Relaxed structures: VSnSe4

Shear strain was applied to VSnSe4 between [1-100] and [0001]. The strain is the decrease of the right angle between them, in hundredths of a radian. Only the atoms relaxed in the strained cells.

VSnSe4 (P-3m1), +1.2% shear strain between [1-100] and [0001], spin-polarized, relaxed in PBE+D3(BJ) (VASP):
{"group": "C2/m", "cell": {"a": 6.323, "b": 3.65, "c": 11.636, "beta": 90.69}, "sites": [["Se", "4i", 0.169, 0.5, 0.6426], ["Se", "4i", 0.1692, 0.5, 0.1225], ["Sn", "2c", 0, 0, 0.5], ["V", "2a", 0, 0, 0]]}

VSnSe4 (P-3m1), +2.4% shear strain between [1-100] and [0001], spin-polarized, relaxed in PBE+D3(BJ) (VASP):
{"group": "C2/m", "cell": {"a": 6.323, "b": 3.65, "c": 11.636, "beta": 91.38}, "sites": [["Se", "4i", 0.1713, 0.5, 0.6427], ["Se", "4i", 0.1717, 0.5, 0.1225], ["Sn", "2c", 0, 0, 0.5], ["V", "2a", 0, 0, 0]]}

VSnSe4 (P-3m1), +3.6% shear strain between [1-100] and [0001], spin-polarized, relaxed in PBE+D3(BJ) (VASP):
{"group": "C2/m", "cell": {"a": 6.324, "b": 3.65, "c": 11.637, "beta": 92.06}, "sites": [["Se", "4i", 0.1737, 0.5, 0.6427], ["Se", "4i", 0.1742, 0.5, 0.1225], ["Sn", "2c", 0, 0, 0.5], ["V", "2a", 0, 0, 0]]}
